Relaxed structures: ZrS

In ZrS, every S atom was replaced by N, O or Te. Each began in the structure of ZrS, and the atoms and the lattice relaxed within its symmetry.

ZrO (Fm-3m), unstable to distortion according to a learned potential, relaxed in PBEsol (GPAW):
{"group": "Fm-3m", "cell": {"a": 4.527}, "sites": [["O", "4b", 0, 0, 0.5], ["Zr", "4a", 0, 0, 0]]}
